Relaxed structures: Al4P3As

In Al4P3As, one As atom in 4 was replaced by C or Se. All runs used one cell of 32 atoms, in which the atoms and the lattice relaxed.

C substituting for As in Al4P3As (R3m), 1 in 4, spin-polarized, relaxed in PBE (VASP):
{"group": "R3m", "cell": {"a": 7.746, "c": 38.114}, "sites": [["Al", "3a", 0, 0, 0.0093], ["Al", "3a", 0, 0, 0.2499], ["Al", "3a", 0, 0, 0.4978], ["Al", "3a", 0, 0, 0.7524], ["Al", "9b", 0.0544, 0.5272, 0.7485], ["Al", "9b", 0.1674, 0.3349, 0.5838], ["Al", "9b", 0.1685, 0.337, 0.8339], ["Al", "9b", 0.1687, 0.3374, 0.3315], ["As", "9b", 0.0089, 0.5044, 0.0624], ["C", "3a", 0, 0, 0.0625], ["P", "3a", 0, 0, 0.3118], ["P", "3a", 0, 0, 0.5618], ["P", "3a", 0, 0, 0.8141], ["P", "9b", 0.0047, 0.5024, 0.8111], ["P", "9b", 0.1667, 0.3335, 0.8959], ["P", "9b", 0.172, 0.3441, 0.6464]]}

Se substituting for As in Al4P3As (R3m), 1 in 4, spin-polarized, relaxed in PBE (VASP):
{"group": "R3m", "cell": {"a": 7.858, "c": 38.455}, "sites": [["Al", "3a", 0, 0, 0.249], ["Al", "3a", 0, 0, 0.5006], ["Al", "3a", 0, 0, 0.753], ["Al", "3a", 0, 0, 0.9953], ["Al", "9b", 0.0006, 0.5003, 0.5011], ["Al", "9b", 0.0012, 0.5006, 0.9973], ["Al", "9b", 0.1668, 0.3336, 0.5824], ["Al", "9b", 0.1734, 0.3468, 0.0864], ["As", "9b", 0.1683, 0.3366, 0.395], ["P", "3a", 0, 0, 0.3111], ["P", "3a", 0, 0, 0.5626], ["P", "3a", 0, 0, 0.8144], ["P", "9b", 0.0009, 0.5004, 0.3113], ["P", "9b", 0.0013, 0.5006, 0.8142], ["P", "9b", 0.1667, 0.3334, 0.8961], ["Se", "3a", 0, 0, 0.0625]]}
